Relaxed structures: LiAuTe

In LiAuTe, every Te atom was replaced by S or Se. Each began in the structure of LiAuTe, and the atoms and the lattice relaxed within its symmetry.

LiAuSe (P63/mmc), held on the lattice of LiAuTe, relaxed in PBEsol (Quantum ESPRESSO):
{"group": "P6_3/mmc", "cell": {"a": 4.621, "c": 7.399}, "sites": [["Au", "2c", "1/3", "2/3", 0.25], ["Li", "2a", 0, 0, 0], ["Se", "2d", "1/3", "2/3", 0.75]]}
